Relaxed structures: ZrO2

Biaxial strain was applied to ZrO2 in the (100) plane. Positive strain is tensile. The atoms and the rest of the lattice relaxed, so that the only stress is the imposed one.

ZrO2 (P42/mnm), -2.4% biaxial strain in the (100) plane, relaxed in PBE (VASP):
{"group": "Pnnm", "cell": {"a": 4.785, "b": 5.052, "c": 3.188}, "sites": [["O", "4g", 0.2033, 0.1883, 0.5], ["Zr", "2a", 0, 0, 0]]}

ZrO2 (P42/mnm), -2.4% biaxial strain in the (100) plane, relaxed in r2SCAN (VASP):
{"group": "Pnnm", "cell": {"a": 4.753, "b": 5.02, "c": 3.182}, "sites": [["O", "4g", 0.2044, 0.1875, 0.5], ["Zr", "2a", 0, 0, 0]]}

ZrO2 (P42/mnm), -1.2% biaxial strain in the (100) plane, relaxed in PBE (VASP):
{"group": "Pnnm", "cell": {"a": 4.844, "b": 4.977, "c": 3.227}, "sites": [["O", "4g", 0.198, 0.1918, 0.5], ["Zr", "2a", 0, 0, 0]]}

ZrO2 (P42/mnm), -1.2% biaxial strain in the (100) plane, relaxed in r2SCAN (VASP):
{"group": "Pnnm", "cell": {"a": 4.811, "b": 4.945, "c": 3.221}, "sites": [["O", "4g", 0.1983, 0.1917, 0.5], ["Zr", "2a", 0, 0, 0]]}

ZrO2 (P42/mnm), +1.2% biaxial strain in the (100) plane, relaxed in PBE (VASP):
{"group": "Pnnm", "cell": {"a": 4.829, "b": 4.962, "c": 3.305}, "sites": [["O", "4g", 0.1957, 0.1917, 0.5], ["Zr", "2a", 0, 0, 0]]}

ZrO2 (P42/mnm), +1.2% biaxial strain in the (100) plane, relaxed in r2SCAN (VASP):
{"group": "Pnnm", "cell": {"a": 4.795, "b": 4.928, "c": 3.299}, "sites": [["O", "4g", 0.1957, 0.1917, 0.5], ["Zr", "2a", 0, 0, 0]]}

ZrO2 (P42/mnm), +2.4% biaxial strain in the (100) plane, relaxed in PBE (VASP):
{"group": "Pnnm", "cell": {"a": 4.755, "b": 5.021, "c": 3.345}, "sites": [["O", "4g", 0.1965, 0.19, 0.5], ["Zr", "2a", 0, 0, 0]]}

ZrO2 (P42/mnm), +2.4% biaxial strain in the (100) plane, relaxed in r2SCAN (VASP):
{"group": "Pnnm", "cell": {"a": 4.721, "b": 4.987, "c": 3.338}, "sites": [["O", "4g", 0.1965, 0.1901, 0.5], ["Zr", "2a", 0, 0, 0]]}

ZrO2 (P42/mnm), +2.4% biaxial strain in the (100) plane, other dimensions held, relaxed in PBE (VASP):
{"group": "Pnnm", "cell": {"a": 4.903, "b": 5.021, "c": 3.345}, "sites": [["O", "4g", 0.1938, 0.1918, 0.5], ["Zr", "2a", 0, 0, 0]]}

ZrO2 (P42/mnm), +2.4% biaxial strain in the (100) plane, other dimensions held, relaxed in r2SCAN (VASP):
{"group": "Pnnm", "cell": {"a": 4.87, "b": 4.987, "c": 3.338}, "sites": [["O", "4g", 0.1941, 0.1918, 0.5], ["Zr", "2a", 0, 0, 0]]}
